Relaxed structures: RuCuAl4

In RuCuAl4, every Ru atom was replaced by Mo, Rh or Ag. Each began in the structure of RuCuAl4, and the atoms and the lattice relaxed within its symmetry.

MoCuAl4 (R-3m), unstable to distortion according to a learned potential, relaxed in PBEsol (our DFT code):
{"group": "R-3m", "cell": {"a": 3.87, "c": 23.038}, "sites": [["Al", "6c", 0, 0, 0.123], ["Al", "6c", 0, 0, 0.3919], ["Cu", "3b", 0, 0, 0.5], ["Mo", "3a", 0, 0, 0]]}

MoCuAl4 (R-3m), unstable to distortion according to a learned potential, relaxed in LDA (VASP):
{"group": "R-3m", "cell": {"a": 3.845, "c": 22.854}, "sites": [["Al", "6c", 0, 0, 0.1233], ["Al", "6c", 0, 0, 0.3918], ["Cu", "3b", 0, 0, 0.5], ["Mo", "3a", 0, 0, 0]]}

RhCuAl4 (R-3m), relaxed in PBEsol (our DFT code):
{"group": "R-3m", "cell": {"a": 4.068, "c": 20.221}, "sites": [["Al", "6c", 0, 0, 0.1241], ["Al", "6c", 0, 0, 0.3749], ["Cu", "3a", 0, 0, 0], ["Rh", "3b", 0, 0, 0.5]]}

RhCuAl4 (R-3m), relaxed in LDA (VASP):
{"group": "R-3m", "cell": {"a": 4.039, "c": 20.084}, "sites": [["Al", "6c", 0, 0, 0.1253], ["Al", "6c", 0, 0, 0.3761], ["Cu", "3b", 0, 0, 0.5], ["Rh", "3a", 0, 0, 0]]}

AgCuAl4 (R-3m), relaxed in PBEsol (our DFT code):
{"group": "R-3m", "cell": {"a": 4.147, "c": 20.491}, "sites": [["Ag", "3a", 0, 0, 0], ["Al", "6c", 0, 0, 0.1293], ["Al", "6c", 0, 0, 0.3809], ["Cu", "3b", 0, 0, 0.5]]}

AgCuAl4 (R-3m), relaxed in LDA (VASP):
{"group": "R-3m", "cell": {"a": 4.115, "c": 20.319}, "sites": [["Ag", "3a", 0, 0, 0], ["Al", "6c", 0, 0, 0.1292], ["Al", "6c", 0, 0, 0.3808], ["Cu", "3b", 0, 0, 0.5]]}

AgCuAl4 (R-3m), held on the lattice of RuCuAl4, relaxed in r2SCAN (our DFT code):
{"group": "R-3m", "cell": {"a": 4.083, "c": 20.31}, "sites": [["Ag", "3b", 0, 0, 0.5], ["Al", "6c", 0, 0, 0.1185], ["Al", "6c", 0, 0, 0.3708], ["Cu", "3a", 0, 0, 0]]}

AgCuAl4 (R-3m), held on the lattice of RuCuAl4, relaxed in PBEsol (our DFT code):
{"group": "R-3m", "cell": {"a": 4.077, "c": 20.265}, "sites": [["Ag", "3a", 0, 0, 0], ["Al", "6c", 0, 0, 0.1291], ["Al", "6c", 0, 0, 0.3813], ["Cu", "3b", 0, 0, 0.5]]}

AgCuAl4 (R-3m), held on the lattice of RuCuAl4, relaxed in LDA (VASP):
{"group": "R-3m", "cell": {"a": 4.047, "c": 20.127}, "sites": [["Ag", "3a", 0, 0, 0], ["Al", "6c", 0, 0, 0.129], ["Al", "6c", 0, 0, 0.3812], ["Cu", "3b", 0, 0, 0.5]]}
